Computed properties of GaLuO3 (R3c)

This crystal was built from GaAlO3 (R3c; itself made from Al2O3 by substitution) by replacing Al by Lu.

Method
We optimised the atoms and lattice with plane-wave PBEsol in VASP, keeping the symmetry. We then ran the hybrid HSE06@PBE (GPAW) on the result. For comparison we relaxed it with the machine-learned potential MACE-MPA-0.

Computing times, on virtual CPUs of a shared server
Method | k-points | One run
PBEsol (VASP) | 6×6×6 | not given
HSE06@PBE (GPAW) | 4×4×4 | 6.6 min on 4 CPUs
MACE-MPA-0 | n/a | under 1 s on 1 CPU
One run is the wall time to compute the 10-atom cell from scratch, at fixed geometry with those k-points, plus any analysis of its bands, orbitals and charges, which differs between methods.

PBEsol (VASP): With the Lu_3 pseudopotential, Lu's bonds to O and F come out up to about 1% shorter than in all-electron runs with the same functional, and volumes up to 4% smaller.

Structure
The crystal is trigonal (R3c). Its primitive cell in extended XYZ format, in Å:
10
Lattice="2.6536 1.5321 4.5493 -2.6536 1.5321 4.5493 0 -3.0642 4.5493" pbc="T T T"
O -2.059 0.082 8.01
O -0.594 1.614 5.736
O 0.959 -1.825 8.01
O 1.101 1.742 8.01
O -1.101 -1.322 5.736
O 1.695 -0.293 5.736
Lu 0 0 1.834
Lu 0 0 8.658
Ga 0 0 4.843
Ga 0 0 11.667

Lu has 6 O at 2.16 to 2.26 Å; Ga has 6 O at 1.94 to 2.09 Å.

Properties
Property | Method and value
Band gap (eV) | PBEsol gives 3.56, HSE06@PBE gives 5.36
Formation energy (eV/atom) | PBEsol gives −2.853, MACE-MPA-0 gives −2.875
Volume per atom (Å³) | PBEsol gives 11.10, MACE-MPA-0 gives 11.58
Mean static permittivity | PBEsol gives 15.4
Bulk modulus (GPa) | PBEsol gives 160, MACE-MPA-0 gives 151
Harmonic-mean electron mass (m_e) | PBEsol gives 0.370
Mean electronic permittivity | PBEsol gives 4.33
Shear modulus (GPa) | PBEsol gives 71, MACE-MPA-0 gives 67

In PBEsol the gap is indirect; the valence edge is mainly O p; the conduction edge is mainly Ga s and O s.

Stability
At 0 K, PBEsol finds no imaginary vibration at the zone centre.